Relaxed structures: LaNi4Al

In LaNi4Al, one Al atom in 6 was replaced by Cd, In or Sn. All runs used one cell of 36 atoms, in which the atoms and the lattice relaxed.

LaNi4Al (P-6m2), relaxed in PBEsol:
{"group": "P-6m2", "cell": {"a": 5.114, "c": 3.829}, "sites": [["Al", "1e", "2/3", "1/3", 0], ["La", "1a", 0, 0, 0], ["Ni", "1c", "1/3", "2/3", 0], ["Ni", "3k", 0.0056, 0.5028, 0.5]]}

Cd substituting for Al in LaNi4Al (P-6m2), 1 in 6, relaxed in PBEsol:
{"group": "R32", "cell": {"a": 8.877, "c": 23.15}, "sites": [["Al", "3a", 0, 0, 0], ["Al", "6c", 0, 0, 0.1683], ["Al", "6c", 0, 0, 0.3326], ["Cd", "3b", 0, 0, 0.5], ["La", "9d", 0, 0.6651, 0], ["La", "9e", 0, 0.6657, 0.5], ["Ni", "9d", 0, 0.3239, 0], ["Ni", "9e", 0, 0.3351, 0.5], ["Ni", "18f", 0.0006, 0.1676, 0.9157], ["Ni", "18f", 0.0011, 0.1749, 0.5867], ["Ni", "18f", 0.0019, 0.1716, 0.7495]]}

In substituting for Al in LaNi4Al (P-6m2), 1 in 6, relaxed in PBEsol:
{"group": "R32", "cell": {"a": 8.897, "c": 23.109}, "sites": [["Al", "3b", 0, 0, 0.5], ["Al", "6c", 0, 0, 0.1674], ["Al", "6c", 0, 0, 0.3318], ["In", "3a", 0, 0, 0], ["La", "9d", 0, 0.6608, 0], ["La", "9e", 0, 0.6651, 0.5], ["Ni", "9d", 0, 0.3325, 0], ["Ni", "9e", 0, 0.3245, 0.5], ["Ni", "18f", 0.0001, 0.1674, 0.4157], ["Ni", "18f", 0.0011, 0.1751, 0.0865], ["Ni", "18f", 0.0014, 0.1713, 0.2495]]}

Sn substituting for Al in LaNi4Al (P-6m2), 1 in 6, relaxed in PBEsol:
{"group": "R32", "cell": {"a": 8.91, "c": 23.065}, "sites": [["Al", "3a", 0, 0, 0], ["Al", "6c", 0, 0, 0.1679], ["Al", "6c", 0, 0, 0.3333], ["La", "9d", 0, 0.6654, 0], ["La", "9e", 0, 0.6586, 0.5], ["Ni", "9d", 0, 0.3271, 0], ["Ni", "9e", 0, 0.3337, 0.5], ["Ni", "18f", 0.0002, 0.1675, 0.9161], ["Ni", "18f", 0.0008, 0.1754, 0.5856], ["Ni", "18f", 0.0011, 0.1704, 0.7494], ["Sn", "3b", 0, 0, 0.5]]}
